Relaxed structures: CaAlSi

In CaAlSi, one Si atom in 10 was replaced by Ga, Ge or Sb. All runs used one cell of 30 atoms, in which the atoms and the lattice relaxed.

CaAlSi (I41md), relaxed in HSE06:
{"group": "I4_1md", "cell": {"a": 4.234, "c": 14.699}, "sites": [["Al", "4a", 0, 0, 0.3324], ["Ca", "4a", 0, 0, 0.7499], ["Si", "4a", 0, 0, 0.1675]]}

CaAlSi (I41md), relaxed in HSE12:
{"group": "I4_1md", "cell": {"a": 4.23, "c": 14.688}, "sites": [["Al", "4a", 0, 0, 0.3324], ["Ca", "4a", 0, 0, 0.7498], ["Si", "4a", 0, 0, 0.1675]]}

Ga substituting for Si in CaAlSi (I41md), 1 in 10, relaxed in r2SCAN:
30
Lattice="-4.2369 -8.5286 0 8.4782 -4.2665 0 -6.3575 -2.131 7.3476" pbc="T T T"
Ga 2.122 -10.662 1.236
Si -2.145 -6.407 1.218
Si 2.14 -6.38 1.224
Si 6.34 -6.416 1.224
Si 2.147 -2.123 1.218
Al -2.057 -4.276 2.448
Al 2.059 -4.254 2.448
Al 2.144 -12.804 2.464
Al -2.118 -8.529 2.459
Al 2.099 -8.521 2.464
Ca -4.235 -10.657 3.672
Ca -0.001 -10.668 3.694
Ca -4.234 -6.39 3.694
Ca 0 -6.401 3.672
Ca 4.24 -6.398 3.663
Si -2.119 -12.796 4.876
Si -6.358 -8.554 4.901
Si -2.118 -8.529 4.887
Si 2.123 -8.505 4.901
Si -2.116 -4.262 4.876
Al -4.236 -12.793 6.121
Al 0.004 -8.551 6.14
Al -8.482 -8.512 6.137
Al -4.239 -8.507 6.14
Al -4.231 -4.28 6.137
Ca -6.354 -10.64 7.34
Ca -2.121 -10.644 7.346
Ca -6.357 -6.396 7.339
Ca -2.114 -6.414 7.346
Ca -6.359 -2.152 7.34

Ga substituting for Si in CaAlSi (I41md), 1 in 10, relaxed in PBEsol:
30
Lattice="-4.1839 -8.4515 0 8.3715 -4.2277 0 -6.2777 -2.1119 7.3383" pbc="T T T"
Ga 2.095 -10.566 1.233
Si 6.255 -6.357 1.22
Si -2.136 -6.348 1.214
Si 2.118 -6.323 1.22
Si 2.138 -2.104 1.214
Al -2.027 -4.237 2.442
Al 2.028 -4.216 2.442
Al 2.123 -12.691 2.462
Al -2.091 -8.452 2.455
Al 2.066 -8.44 2.462
Ca -4.179 -10.561 3.675
Ca -0.001 -10.573 3.701
Ca -4.181 -6.331 3.701
Ca -0.003 -6.343 3.675
Ca 4.187 -6.34 3.666
Si -2.093 -12.686 4.864
Si -6.28 -8.478 4.891
Si -2.091 -8.452 4.876
Si 2.098 -8.425 4.891
Si -2.09 -4.218 4.864
Al -4.183 -12.678 6.115
Al 0.004 -8.474 6.134
Al -8.378 -8.431 6.131
Al -4.186 -8.43 6.134
Al -4.176 -4.245 6.131
Ca -6.277 -10.538 7.329
Ca -2.095 -10.545 7.335
Ca -2.087 -6.359 7.335
Ca -6.277 -6.338 7.328
Ca -6.277 -2.139 7.329

Ga substituting for Si in CaAlSi (I41md), 1 in 10, relaxed in HSE06:
30
Lattice="-4.2297 -8.5295 0 8.4677 -4.2689 0 -6.3487 -2.1303 7.3609" pbc="T T T"
Ca 4.231 -8.51 0.01
Ca 4.24 -4.29 0.01
Ga 2.121 -10.665 1.242
Si -2.156 -6.408 1.218
Si 2.153 -6.379 1.225
Si 6.318 -6.421 1.225
Si 2.159 -2.123 1.218
Al -1.971 -4.277 2.449
Al 1.975 -4.255 2.449
Al 2.175 -12.813 2.472
Al -2.113 -8.53 2.461
Al 2.067 -8.517 2.472
Ca -0.007 -10.679 3.7
Ca -4.223 -10.648 3.69
Ca -4.219 -6.381 3.7
Ca -0.004 -6.413 3.69
Ca 4.235 -6.4 3.662
Si -2.113 -12.804 4.881
Si -6.349 -8.561 4.91
Si -2.113 -8.53 4.893
Si 2.122 -8.499 4.91
Si -2.114 -4.256 4.881
Al -4.228 -12.795 6.126
Al -8.471 -8.493 6.149
Al -4.222 -4.298 6.149
Al 0.005 -8.57 6.153
Al -4.232 -8.49 6.153
Ca -6.347 -6.396 7.339
Ca -6.346 -10.632 7.35
Ca -6.348 -2.16 7.35

Ga substituting for Si in CaAlSi (I41md), 1 in 10, relaxed in HSE12:
30
Lattice="-4.219 -8.5278 0 8.4488 -4.2693 0 -6.3339 -2.1293 7.355" pbc="T T T"
Ca 4.219 -8.499 0.025
Ca 4.234 -4.3 0.025
Ga 2.117 -10.664 1.249
Si -2.161 -6.401 1.215
Si 2.15 -6.376 1.227
Si 6.303 -6.423 1.227
Si 2.165 -2.129 1.215
Al -1.851 -4.272 2.444
Al 1.856 -4.258 2.444
Al 2.208 -12.81 2.469
Al -2.107 -8.529 2.454
Al 2.026 -8.517 2.469
Ca 4.227 -6.4 3.648
Ca -0.021 -10.687 3.69
Ca -4.204 -10.623 3.71
Ca -4.194 -6.371 3.69
Ca -0.011 -6.435 3.71
Si -2.112 -12.81 4.875
Si -6.336 -8.571 4.904
Si -2.107 -8.529 4.888
Si 2.121 -8.487 4.904
Si -2.103 -4.248 4.875
Al -4.217 -12.793 6.123
Al -8.456 -8.456 6.142
Al -4.208 -4.333 6.142
Al 0.009 -8.603 6.151
Al -4.223 -8.455 6.151
Ca -6.336 -10.621 7.34
Ca -6.332 -6.394 7.302
Ca -6.327 -2.168 7.34

Ge substituting for Si in CaAlSi (I41md), 1 in 10, relaxed in r2SCAN:
30
Lattice="-4.2425 -8.4926 0 8.4849 -4.2463 0 -6.3637 -2.1232 7.3413" pbc="T T T"
Ca -0.002 -8.49 0
Ca 0 -4.246 0.001
Ca 0.002 -0.003 0
Ge 2.121 -10.616 1.216
Si -2.119 -6.37 1.217
Si 2.119 -6.365 1.213
Si 6.366 -6.373 1.213
Si 2.119 -2.122 1.217
Al 2.11 -12.758 2.47
Al -2.121 -8.493 2.461
Al 2.132 -8.474 2.47
Al -2.141 -4.248 2.458
Al 2.141 -4.245 2.458
Ca -4.241 -10.618 3.664
Ca 0.001 -10.612 3.678
Ca -4.243 -6.373 3.678
Ca -0.001 -6.367 3.664
Ca 4.242 -6.369 3.677
Si -2.118 -12.739 4.882
Si -6.365 -8.492 4.89
Si -2.121 -8.493 4.885
Si 2.122 -8.493 4.89
Si -2.125 -4.246 4.882
Al -4.242 -12.739 6.107
Al -8.486 -8.496 6.135
Al -4.242 -8.502 6.131
Al -0.001 -8.483 6.131
Al -4.242 -4.243 6.135
Ca -2.118 -10.612 7.335
Ca -2.125 -6.373 7.335

Ge substituting for Si in CaAlSi (I41md), 1 in 10, relaxed in PBEsol:
30
Lattice="-4.2 -8.4047 0 8.4 -4.2024 0 -6.3 -2.1012 7.3258" pbc="T T T"
Ca -0.002 -8.401 0.004
Ca 0 -4.202 0.004
Ca 0.002 -0.004 0.004
Ge 2.1 -10.506 1.211
Si -2.097 -6.305 1.212
Si 2.097 -6.299 1.208
Si 6.303 -6.308 1.208
Si 2.097 -2.1 1.212
Al 2.088 -12.626 2.464
Al -2.1 -8.405 2.455
Al 2.112 -8.386 2.464
Al -2.12 -4.204 2.452
Al 2.12 -4.201 2.452
Ca -4.199 -10.509 3.659
Ca -0.001 -10.502 3.677
Ca -4.199 -6.308 3.677
Ca -0.001 -6.3 3.659
Ca 4.2 -6.304 3.672
Si -2.096 -12.607 4.869
Si -6.301 -8.401 4.878
Si -2.1 -8.405 4.872
Si 2.101 -8.408 4.878
Si -2.104 -4.202 4.869
Al -4.2 -12.607 6.093
Al -8.401 -8.412 6.121
Al -4.199 -8.418 6.116
Al -0.001 -8.392 6.116
Al -4.199 -4.195 6.121
Ca -2.095 -10.502 7.321
Ca -2.105 -6.308 7.321

Ge substituting for Si in CaAlSi (I41md), 1 in 10, relaxed in HSE06:
30
Lattice="-4.2366 -8.4796 0 8.473 -4.2397 0 -6.3548 -2.1199 7.3582" pbc="T T T"
Ca -0.002 -8.476 0.004
Ca 0 -4.24 0.006
Ca 0.002 -0.004 0.004
Ge 2.118 -10.599 1.215
Si -2.114 -6.361 1.217
Si 2.112 -6.354 1.212
Si 6.361 -6.365 1.212
Si 2.114 -2.118 1.217
Al 2.094 -12.74 2.478
Al -2.118 -8.48 2.468
Al 2.142 -8.458 2.478
Al -2.155 -4.243 2.464
Al 2.154 -4.237 2.464
Ca -4.236 -10.604 3.672
Ca 0.002 -10.592 3.692
Ca -4.239 -6.367 3.692
Ca 0 -6.355 3.672
Ca 4.236 -6.36 3.692
Si -2.114 -12.719 4.889
Si -6.356 -8.479 4.899
Si -2.118 -8.48 4.892
Si 2.12 -8.48 4.899
Si -2.122 -4.24 4.889
Al -4.237 -12.719 6.119
Al -8.474 -8.484 6.15
Al -4.236 -8.491 6.145
Al -0.001 -8.468 6.145
Al -4.235 -4.236 6.15
Ca -2.114 -10.594 7.351
Ca -2.122 -6.365 7.351

Ge substituting for Si in CaAlSi (I41md), 1 in 10, relaxed in HSE12:
30
Lattice="-4.2326 -8.4701 0 8.465 -4.235 0 -6.3488 -2.1176 7.3528" pbc="T T T"
Ca -0.002 -8.467 0.005
Ca 0 -4.235 0.008
Ca 0.001 -0.004 0.005
Ge 2.116 -10.588 1.213
Si -2.111 -6.354 1.215
Si 6.357 -6.358 1.211
Si 2.108 -6.347 1.211
Si 2.111 -2.116 1.215
Al 2.087 -12.726 2.476
Al -2.116 -8.47 2.466
Al 2.146 -8.449 2.476
Al -2.16 -4.238 2.463
Al 2.16 -4.232 2.463
Ca -4.233 -10.592 3.669
Ca 0.003 -10.579 3.69
Ca -4.236 -6.361 3.69
Ca 4.232 -6.353 3.69
Ca 0 -6.348 3.669
Si -2.113 -12.705 4.885
Si -6.35 -8.47 4.895
Si -2.116 -8.47 4.888
Si 2.118 -8.47 4.895
Si -2.12 -4.235 4.885
Al -4.233 -12.705 6.115
Al -8.466 -8.474 6.146
Al -4.232 -8.481 6.141
Al 0 -8.459 6.141
Al -4.231 -4.231 6.146
Ca -2.113 -10.582 7.345
Ca -2.12 -6.358 7.345

Sb substituting for Si in CaAlSi (I41md), 1 in 10, relaxed in r2SCAN:
30
Lattice="-4.2466 -8.5798 0 8.4713 -4.2789 0 -6.3589 -2.1504 7.3887" pbc="T T T"
Ca -0.004 -4.288 0.027
Sb 2.108 -10.717 1.208
Si 6.393 -6.464 1.209
Si -2.131 -6.438 1.241
Si 2.069 -6.391 1.209
Si 2.122 -2.138 1.241
Al -2.128 -8.578 2.473
Al -2.335 -4.303 2.461
Al 2.326 -4.273 2.461
Al 1.921 -13.011 2.551
Al 2.295 -8.423 2.551
Ca -4.248 -10.73 3.642
Ca -0.007 -6.425 3.642
Ca -0.004 -10.679 3.761
Ca -4.251 -6.477 3.761
Ca 4.231 -6.427 3.807
Si -2.097 -12.865 4.884
Si -6.374 -8.569 4.946
Si -2.128 -8.578 4.899
Si 2.119 -8.586 4.946
Si -2.159 -4.29 4.884
Al -4.251 -12.868 5.992
Al -8.493 -8.578 6.206
Al -4.242 -8.624 6.169
Al -0.013 -8.531 6.169
Al -4.233 -4.298 6.206
Ca -2.114 -10.683 7.319
Ca -2.142 -6.472 7.319
Ca -6.382 -10.689 7.386
Ca -6.345 -2.188 7.386

Sb substituting for Si in CaAlSi (I41md), 1 in 10, relaxed in PBEsol:
30
Lattice="-4.2018 -8.492 0 8.3759 -4.2322 0 -6.2888 -2.1299 7.3738" pbc="T T T"
Ca -0.027 -8.452 0.004
Ca -0.006 -4.243 0.042
Ca 0.016 -0.035 0.004
Sb 2.082 -10.605 1.207
Si -2.104 -6.367 1.243
Si 6.343 -6.394 1.203
Si 2.022 -6.325 1.203
Si 2.093 -2.119 1.243
Al 1.811 -12.876 2.54
Al -2.106 -8.489 2.464
Al 2.352 -8.334 2.54
Al -2.388 -4.253 2.453
Al 2.377 -4.233 2.453
Ca -4.215 -10.626 3.626
Ca 0.003 -6.352 3.626
Ca 0.001 -10.547 3.763
Ca -4.213 -6.431 3.763
Ca 4.182 -6.359 3.854
Si -2.072 -12.73 4.869
Si -6.308 -8.475 4.931
Si -2.106 -8.489 4.881
Si 2.095 -8.503 4.931
Si -2.141 -4.248 4.869
Al -4.207 -12.735 5.979
Al -4.198 -8.55 6.153
Al -8.4 -8.477 6.2
Al -0.015 -8.428 6.153
Al -4.189 -4.27 6.2
Ca -2.091 -10.57 7.284
Ca -2.121 -6.408 7.284

Sb substituting for Si in CaAlSi (I41md), 1 in 10, relaxed in HSE06:
30
Lattice="-4.2348 -8.5833 0 8.4393 -4.2765 0 -6.3371 -2.1534 7.399" pbc="T T T"
Ca -0.027 -8.539 0.011
Ca -0.006 -4.289 0.048
Ca 0.014 -0.038 0.011
Sb 2.096 -10.718 1.207
Si 6.383 -6.463 1.212
Si 2.044 -6.391 1.212
Si -2.121 -6.431 1.25
Si 2.109 -2.146 1.25
Al 1.755 -13.013 2.545
Al -2.123 -8.58 2.473
Al 2.437 -8.424 2.545
Al -2.473 -4.301 2.461
Al 2.461 -4.276 2.461
Ca -4.256 -10.731 3.63
Ca 0.009 -6.429 3.63
Ca 0.003 -10.646 3.78
Ca -4.25 -6.514 3.78
Ca 4.214 -6.427 3.898
Si -2.09 -12.866 4.883
Si -6.363 -8.571 4.944
Si -2.123 -8.58 4.894
Si 2.116 -8.589 4.944
Si -2.157 -4.295 4.883
Al -4.241 -12.872 5.996
Al -8.467 -8.563 6.226
Al -4.234 -8.647 6.177
Al -0.013 -8.514 6.177
Al -4.22 -4.321 6.226
Ca -2.111 -10.677 7.286
Ca -2.136 -6.483 7.286

Sb substituting for Si in CaAlSi (I41md), 1 in 10, relaxed in HSE12:
30
Lattice="-4.2306 -8.575 0 8.4296 -4.2718 0 -6.3301 -2.1516 7.3934" pbc="T T T"
Ca -0.027 -8.53 0.015
Ca 0.015 -0.039 0.015
Ca -0.006 -4.284 0.05
Sb 2.093 -10.708 1.205
Si 6.376 -6.455 1.212
Si -2.118 -6.422 1.249
Si 2.041 -6.385 1.212
Si 2.105 -2.147 1.249
Al 1.723 -13 2.542
Al -2.122 -8.572 2.472
Al 2.464 -8.416 2.542
Al -2.499 -4.296 2.459
Al 2.487 -4.273 2.459
Ca -4.255 -10.719 3.624
Ca 0.012 -6.425 3.624
Ca 0.004 -10.629 3.78
Ca -4.247 -6.514 3.78
Ca 4.208 -6.42 3.91
Si -2.088 -12.851 4.878
Si -6.359 -8.563 4.939
Si -2.122 -8.572 4.888
Si 2.116 -8.581 4.939
Si -2.155 -4.292 4.878
Al -4.237 -12.859 5.99
Al -8.458 -8.556 6.223
Al -4.231 -8.646 6.173
Al -0.012 -8.498 6.173
Al -4.214 -4.316 6.223
Ca -2.108 -10.665 7.272
Ca -2.135 -6.479 7.272
